Relaxed structures: SnSi3

Films of SnSi3 with (110) faces were cut to different thicknesses. Hydrogen caps every broken bond. The in-plane lattice was held at the bulk's, and all atoms relaxed.

SnSi3 (C2/m), relaxed in r2SCAN (VASP):
{"group": "C2/m", "cell": {"a": 13.311, "b": 4.036, "c": 7.032, "beta": 99.77}, "sites": [["Si", "4i", 0.091, 0, 0.0312], ["Si", "4i", 0.1556, 0.5, 0.1941], ["Si", "4i", 0.1653, 0, 0.749], ["Sn", "4i", 0.1063, 0.5, 0.5354]]}

SnSi3 (C2/m), relaxed in PBEsol (Quantum ESPRESSO):
{"group": "C2/m", "cell": {"a": 13.269, "b": 4.027, "c": 7.007, "beta": 99.8}, "sites": [["Si", "4i", 0.0908, 0, 0.0317], ["Si", "4i", 0.1555, 0.5, 0.1937], ["Si", "4i", 0.1652, 0, 0.7494], ["Sn", "4i", 0.1064, 0.5, 0.5352]]}

The (110) surface of SnSi3 (C2/m), 3.9 Å film, hydrogen-capped, relaxed in r2SCAN (VASP):
18
Lattice="7.032 0.0015 0 -1.1313 6.862 0 0 0 18.3586" pbc="T T F"
H 4.139 2.199 6.473
H 2.683 6.333 6.541
H 0.32 1.252 6.633
Sn 3.576 0.903 7.448
H 5.192 4.4 7.58
H 1.83 4.394 7.725
Si 1.07 1.365 7.919
Si 1.014 3.595 8.683
Si 5.892 4.529 8.889
Si -1.123 6.819 9.47
Si 4.886 0.891 9.675
Si 4.831 3.12 10.44
H 4.07 0.092 10.633
H 0.709 0.085 10.778
Sn 2.324 3.582 10.911
H 5.58 3.233 11.726
H 2.086 5.014 11.818
H 1.761 2.287 11.885

The (110) surface of SnSi3 (C2/m), 3.9 Å film, hydrogen-capped, relaxed in PBEsol (Quantum ESPRESSO):
18
Lattice="7.0069 -0.0002 0 -1.1289 6.8406 0 0 0 18.3586" pbc="T T F"
H 4.162 2.156 6.473
H 0.32 1.238 6.608
H 2.663 6.254 6.604
Sn 3.57 0.883 7.472
H 5.14 4.374 7.576
H 1.824 4.406 7.697
Si 1.07 1.359 7.91
Si 1.008 3.586 8.666
Si 5.863 4.51 8.89
Si -1.114 6.8 9.469
Si 4.87 0.884 9.693
Si 4.808 3.111 10.448
H 4.054 0.064 10.662
H 0.738 0.096 10.782
Sn 2.308 3.587 10.887
H 5.558 3.232 11.75
H 2.086 5.056 11.754
H 1.716 2.314 11.886

The (110) surface of SnSi3 (C2/m), 7.7 Å film, hydrogen-capped, relaxed in r2SCAN (VASP):
26
Lattice="7.032 0.0015 0 -1.1313 6.862 0 0 0 22.2096" pbc="T T F"
H 4.136 2.185 6.545
H 2.733 6.308 6.612
H 0.308 1.021 6.676
H 1.68 4.311 7.427
Sn 3.58 0.877 7.51
H 5.086 4.474 7.684
Si 1.05 1.283 7.947
Si 0.977 3.567 8.51
Si 5.894 4.525 8.939
Si -1.094 6.808 9.599
Si 4.89 0.857 9.746
Si 4.863 3.086 10.496
Sn 2.362 3.751 10.689
Sn 2.407 6.407 11.521
Si 1.037 0.21 11.714
Si 1.01 2.439 12.463
Si 5.863 3.35 12.611
Si 5.906 5.635 13.271
Si 3.792 6.591 13.699
Si 4.85 2.013 14.263
H -0.318 5.684 14.525
Sn 2.32 2.419 14.7
H 3.089 5.847 14.782
H 5.592 2.275 15.533
H 2.036 3.85 15.598
H 1.764 1.111 15.665

The (110) surface of SnSi3 (C2/m), 7.7 Å film, hydrogen-capped, relaxed in PBEsol (Quantum ESPRESSO):
26
Lattice="7.0069 -0.0002 0 -1.1289 6.8406 0 0 0 22.2096" pbc="T T F"
H 4.142 2.168 6.537
H 2.703 6.249 6.648
H 0.297 1.02 6.667
H 1.699 4.33 7.431
Sn 3.568 0.87 7.519
H 5.049 4.448 7.674
Si 1.05 1.287 7.949
Si 0.98 3.566 8.514
Si 5.871 4.511 8.939
Si -1.089 6.789 9.598
Si 4.872 0.855 9.747
Si 4.846 3.078 10.499
Sn 2.351 3.737 10.693
Sn 2.398 6.388 11.517
Si 1.032 0.206 11.711
Si 1.006 2.43 12.463
Si 5.838 3.336 12.612
Si 5.885 5.613 13.271
Si 3.77 6.559 13.695
Si 4.828 1.997 14.261
H -0.3 5.677 14.536
Sn 2.31 2.414 14.69
H 3.05 5.795 14.778
H 5.581 2.264 15.543
H 2.047 3.876 15.561
H 1.736 1.116 15.673

The (110) surface of SnSi3 (C2/m), 11.6 Å film, hydrogen-capped, relaxed in r2SCAN (VASP):
34
Lattice="7.032 0.0015 0 -1.1313 6.862 0 0 0 26.0606" pbc="T T F"
H 4.109 2.186 6.513
H 2.756 6.305 6.638
H 0.307 0.943 6.7
H 1.618 4.278 7.346
Sn 3.587 0.887 7.509
H 5.039 4.441 7.739
Si 1.05 1.25 7.961
Si 0.958 3.547 8.464
Si 5.888 4.506 8.966
Si -1.098 6.787 9.626
Si 4.9 0.876 9.744
Si 4.872 3.088 10.552
Sn 2.362 3.749 10.624
Sn 2.392 6.401 11.468
Si 1.026 0.184 11.75
Si 1.021 2.439 12.402
Si 5.886 3.336 12.688
Si 5.915 5.634 13.373
Si 3.747 6.53 13.659
Si 4.874 1.923 14.31
Sn 2.377 2.568 14.592
Sn 2.406 5.22 15.437
Si -0.104 5.881 15.508
Si 1 1.231 16.317
Si 5.867 2.182 16.434
Si 5.912 4.465 17.095
Si 3.81 5.422 17.596
Si 4.85 0.857 18.1
H -0.27 4.528 18.321
Sn 2.313 1.22 18.551
H 3.151 4.691 18.714
H 5.592 1.164 19.361
H 2.013 2.664 19.422
H 0.66 6.783 19.547

The (110) surface of SnSi3 (C2/m), 11.6 Å film, hydrogen-capped, relaxed in PBEsol (Quantum ESPRESSO):
34
Lattice="7.0069 -0.0002 0 -1.1289 6.8406 0 0 0 26.0606" pbc="T T F"
H 4.116 2.171 6.511
H 0.3 0.939 6.696
H 2.729 6.248 6.679
H 1.64 4.298 7.353
Sn 3.578 0.882 7.524
H 5.003 4.416 7.733
Si 1.052 1.253 7.969
Si 0.962 3.546 8.471
Si 5.867 4.493 8.97
Si -1.091 6.767 9.631
Si 4.886 0.874 9.75
Si 4.857 3.08 10.559
Sn 2.354 3.736 10.63
Sn 2.383 6.383 11.471
Si 1.023 0.184 11.753
Si 1.016 2.434 12.404
Si 5.861 3.326 12.69
Si 5.895 5.613 13.37
Si 3.733 6.506 13.656
Si 4.855 1.915 14.308
Sn 2.366 2.556 14.59
Sn 2.396 5.203 15.43
Si -0.108 5.859 15.501
Si 0.992 1.225 16.311
Si 5.84 2.172 16.43
Si 5.889 4.447 17.091
Si 3.787 5.394 17.589
Si 4.826 0.846 18.092
H -0.254 4.523 18.328
Sn 2.3 1.217 18.536
H 3.109 4.642 18.707
H 5.578 1.159 19.365
H 2.02 2.692 19.381
H 0.633 6.769 19.549
